K2Ti7V2O19 (C2/m)

The starting structure is that of Na2Ti9O19 (C2/m), with the Ti on one of its sites replaced by V, and Na replaced by K.

Method
VASP relaxed the atoms and the lattice in PBE+U, with PBE PAW potentials (O, K_sv, Ti_pv, V_pv), a 520 eV cutoff, Gaussian smearing of 0.05 eV, U = 3.25 eV on V d and 6×6×2 k-points along the computed cell's own vectors. r2SCAN was run once at that geometry, with no U, from the same starting spins. The spins are collinear and spin–orbit coupling is left out, so no moment has an orbital part. An atom's moment is the part within a sphere round it, so the atoms' moments needn't add up to the cell's. In a test, such moments on V to Ni lay typically 0.2 to 0.4 μB from measured ordered moments. In a test, a search of spin orders like the one below ended with antiparallel spins for three in four known antiferromagnets, and with parallel ones for seven in eight ferromagnets.

Computing times, on virtual CPUs of a shared server
Method | k-points | Work | Runs | Total CPU time
PBE+U (VASP) | 6×6×2 | 1 cell of 30 atoms, relaxed | 3 | 5.4 h
r2SCAN (VASP) | 6×6×2 | 1 cell of 30 atoms, fixed geometry | 1 | 5 h
A total includes any relaxation, mostly from another method's geometry, and further runs for band edges, spin states, other properties or references, whose cells and meshes can differ.

The PBE+U formation energy is against the pure elements, each relaxed by the same method but with no U on V. It includes the fitted corrections of Wang et al. (2021) that the Materials Project uses: −0.687 eV for each O and −1.700 eV for each V. In a test on known compounds, such values lay typically 0.05 eV per atom from measured enthalpies, and over 0.18 in one case of ten. It doesn't show whether the crystal is stable against other compounds.

Structure
The crystal is monoclinic, C2/m (No. 12), with a = 12.652 Å, b = 3.836 Å, c = 15.726 Å, β = 104.4°. These and the sites are of the conventional cell, and the computed one has 30 atoms.

Element | Site | Position | Spin moment in PBE+U (μB) | Spin moment in r2SCAN (μB)
O | 4i | 0.2458, 0, 0.2659 | 0.00 | 0.00
O | 4i | 0.1362, 0, 0.0066 | −0.07 | −0.09
O | 4i | 0.0763, 0, 0.7465 | 0.00 | 0.00
O | 4i | 0.3518, 0, 0.1178 | −0.02 | −0.02
O | 4i | 0.0746, 0, 0.4017 | 0.00 | 0.00
O | 4i | 0.6270, 0, 0.2937 | 0.00 | 0.00
O | 4i | 0.1470, 0, 0.5935 | 0.00 | 0.00
O | 4i | 0.7323, 0, 0.1448 | 0.00 | 0.00
O | 2d | 0, 1/2, 1/2 | 0.00 | 0.00
O | 4i | 0.0453, 0, 0.1497 | −0.01 | 0.00
K | 4i | 0.3225, 0, 0.5327 | 0.00 | 0.00
Ti | 4i | 0.0792, 0, 0.2863 | 0.00 | 0.00
Ti | 4i | 0.1061, 0, 0.8793 | 0.03 | 0.04
Ti | 4i | 0.2126, 0, 0.7093 | 0.00 | 0.00
Ti | 2c | 0, 0, 1/2 | 0.00 | 0.00
V | 4i | 0.1943, 0, 0.1180 | 1.04 | 1.01

Results
Property | Method and value
Net spin moment of the 30-atom cell | PBE+U gives 2.00 μB, r2SCAN gives 2.00 μB
Formation energy | PBE+U gives −3.087 eV/atom
Volume | PBE+U gives 12.32 Å³ per atom

In PBE+U the state given has parallel spins, and a gap at the computed k-points. Its spins started with sizes of 0.6 μB on Ti and 3 μB on V. The crystal was first relaxed from a start with parallel spins, and one other pattern of signs was then tried at that geometry. The first state is the one given. The other had antiparallel spins that cancel, and lay within 1 meV per atom of V of it, above or below. So small a difference leaves the true order open. The relaxation kept the symmetry of the atoms and their starting spins. Any distortions of under 0.02 Å were then averaged out.